Relaxed structures: WAlO4

In WAlO4, one Al atom in 8 was replaced by Sb, Pt or Bi. All runs used one cell of 48 atoms, in which the atoms and the lattice relaxed.

Sb substituting for Al in WAlO4 (C2/m), 1 in 8, relaxed in r2SCAN:
{"group": "C2/m", "cell": {"a": 9.228, "b": 11.528, "c": 9.239, "beta": 92.75}, "sites": [["Al", "2b", 0, 0.5, 0], ["Al", "2c", 0, 0, 0.5], ["Al", "2d", 0, 0.5, 0.5], ["Al", "4g", 0, 0.2594, 0], ["Al", "4h", 0, 0.2487, 0.5], ["O", "4i", 0.1472, 0, 0.3455], ["O", "4i", 0.1481, 0.5, 0.3535], ["O", "4i", 0.1556, 0.5, 0.8512], ["O", "4i", 0.1601, 0, 0.8363], ["O", "8j", 0.0975, 0.374, 0.5979], ["O", "8j", 0.0984, 0.3783, 0.1011], ["O", "8j", 0.1008, 0.1244, 0.5974], ["O", "8j", 0.1053, 0.1446, 0.1049], ["O", "8j", 0.1378, 0.2485, 0.8571], ["O", "8j", 0.1391, 0.2492, 0.3654], ["Sb", "2a", 0, 0, 0], ["W", "8j", 0.2467, 0.3654, 0.7455], ["W", "8j", 0.2468, 0.3637, 0.2555]]}

Sb substituting for Al in WAlO4 (C2/m), 1 in 8, relaxed in PBEsol:
48
Lattice="-0.1996 5.7636 4.6128 -0.1996 -5.7636 4.6128 9.2456 0 -0.0297" pbc="T T T"
O 3.797 0 0.812
O 8.323 0 0.92
O 5.974 -1.432 1.356
O 5.974 1.432 1.356
Al 6.834 -2.867 2.284
Sb 2.211 0 2.299
Al 6.834 0 2.284
Al 6.834 2.867 2.284
O 7.695 -1.432 3.213
O 7.695 1.432 3.213
O 3.142 -1.672 3.273
O 3.142 1.672 3.273
O 0.829 -2.863 3.574
O 5.534 -2.871 3.577
O 5.345 0 3.648
O 0.829 2.863 3.574
O 5.534 2.871 3.577
O 0.627 0 3.787
W 4.476 -4.194 4.569
W 9.007 -4.216 4.553
W 8.993 -1.569 4.612
W 4.463 -1.547 4.629
W 4.463 1.547 4.629
W 8.993 1.569 4.612
W 4.476 4.194 4.569
W 9.007 4.216 4.553
O 3.449 0 5.473
O 8.049 0 5.524
O 3.394 -2.901 5.637
O 7.935 -2.893 5.604
O 3.394 2.901 5.637
O 7.935 2.893 5.604
O 1.081 -4.091 5.937
O 1.081 4.091 5.937
O 5.767 -1.452 6
O 1.112 -1.402 6.005
O 1.112 1.402 6.005
O 5.767 1.452 6
Al 2.012 -2.773 6.912
Al 2.012 0 6.912
Al 6.635 0 6.897
Al 2.012 2.773 6.912
O 7.503 -1.452 7.794
O 2.911 -1.402 7.819
O 2.911 1.402 7.819
O 7.503 1.452 7.794
O 5.22 0 8.27
O 0.575 0 8.351

Pt substituting for Al in WAlO4 (C2/m), 1 in 8, spin-polarized, relaxed in r2SCAN:
{"group": "C2/m", "cell": {"a": 9.186, "b": 11.467, "c": 9.187, "beta": 92.51}, "sites": [["Al", "2b", 0, 0.5, 0], ["Al", "2c", 0, 0, 0.5], ["Al", "2d", 0, 0.5, 0.5], ["Al", "4g", 0, 0.256, 0], ["Al", "4h", 0, 0.2498, 0.5], ["O", "4i", 0.1495, 0, 0.3472], ["O", "4i", 0.1509, 0.5, 0.3507], ["O", "4i", 0.1525, 0, 0.8458], ["O", "4i", 0.1537, 0.5, 0.8496], ["O", "8j", 0.0976, 0.3745, 0.5984], ["O", "8j", 0.0989, 0.1245, 0.5991], ["O", "8j", 0.0999, 0.3773, 0.0995], ["O", "8j", 0.1029, 0.1381, 0.102], ["O", "8j", 0.1368, 0.2503, 0.8588], ["O", "8j", 0.14, 0.2503, 0.3642], ["Pt", "2a", 0, 0, 0], ["W", "8j", 0.2481, 0.3658, 0.7475], ["W", "8j", 0.2499, 0.3645, 0.2517]]}

Pt substituting for Al in WAlO4 (C2/m), 1 in 8, spin-polarized, relaxed in PBEsol (doubtful):
{"group": "C2/m", "cell": {"a": 9.196, "b": 11.439, "c": 9.195, "beta": 92.47}, "sites": [["Al", "2b", 0, 0.5, 0], ["Al", "2c", 0, 0, 0.5], ["Al", "2d", 0, 0.5, 0.5], ["Al", "4g", 0, 0.2555, 0], ["Al", "4h", 0, 0.2496, 0.5], ["O", "4i", 0.1499, 0, 0.3474], ["O", "4i", 0.1508, 0.5, 0.3505], ["O", "4i", 0.1527, 0, 0.8462], ["O", "4i", 0.1533, 0.5, 0.8495], ["O", "8j", 0.0978, 0.3746, 0.5986], ["O", "8j", 0.0989, 0.1244, 0.5994], ["O", "8j", 0.1, 0.377, 0.0996], ["O", "8j", 0.1022, 0.1359, 0.1016], ["O", "8j", 0.1372, 0.2503, 0.859], ["O", "8j", 0.1401, 0.2503, 0.3639], ["Pt", "2a", 0, 0, 0], ["W", "8j", 0.2479, 0.3659, 0.7474], ["W", "8j", 0.2498, 0.3647, 0.2515]]}

Bi substituting for Al in WAlO4 (C2/m), 1 in 8, relaxed in r2SCAN:
{"group": "C2/m", "cell": {"a": 9.245, "b": 11.607, "c": 9.259, "beta": 92.84}, "sites": [["Al", "2b", 0, 0.5, 0], ["Al", "2c", 0, 0, 0.5], ["Al", "2d", 0, 0.5, 0.5], ["Al", "4g", 0, 0.2616, 0], ["Al", "4h", 0, 0.2488, 0.5], ["Bi", "2a", 0, 0, 0], ["O", "4i", 0.1471, 0.5, 0.3555], ["O", "4i", 0.1472, 0, 0.343], ["O", "4i", 0.1582, 0.5, 0.8507], ["O", "4i", 0.1653, 0, 0.8299], ["O", "8j", 0.0972, 0.3735, 0.598], ["O", "8j", 0.0976, 0.3795, 0.1019], ["O", "8j", 0.1012, 0.1241, 0.596], ["O", "8j", 0.1088, 0.1524, 0.1071], ["O", "8j", 0.1373, 0.2468, 0.8543], ["O", "8j", 0.14, 0.2492, 0.3667], ["W", "8j", 0.2458, 0.364, 0.2576], ["W", "8j", 0.2469, 0.3649, 0.7452]]}

Bi substituting for Al in WAlO4 (C2/m), 1 in 8, relaxed in PBEsol:
{"group": "C2/m", "cell": {"a": 9.249, "b": 11.598, "c": 9.264, "beta": 92.72}, "sites": [["Al", "2b", 0, 0.5, 0], ["Al", "2c", 0, 0, 0.5], ["Al", "2d", 0, 0.5, 0.5], ["Al", "4g", 0, 0.2614, 0], ["Al", "4h", 0, 0.2486, 0.5], ["Bi", "2a", 0, 0, 0], ["O", "4i", 0.1475, 0, 0.343], ["O", "4i", 0.1475, 0.5, 0.3551], ["O", "4i", 0.1577, 0.5, 0.8507], ["O", "4i", 0.1653, 0, 0.8299], ["O", "8j", 0.0972, 0.3736, 0.5982], ["O", "8j", 0.098, 0.3794, 0.1023], ["O", "8j", 0.1013, 0.1239, 0.5961], ["O", "8j", 0.1091, 0.152, 0.1071], ["O", "8j", 0.1373, 0.2468, 0.854], ["O", "8j", 0.1405, 0.2489, 0.3665], ["W", "8j", 0.246, 0.364, 0.2576], ["W", "8j", 0.2467, 0.3652, 0.7453]]}
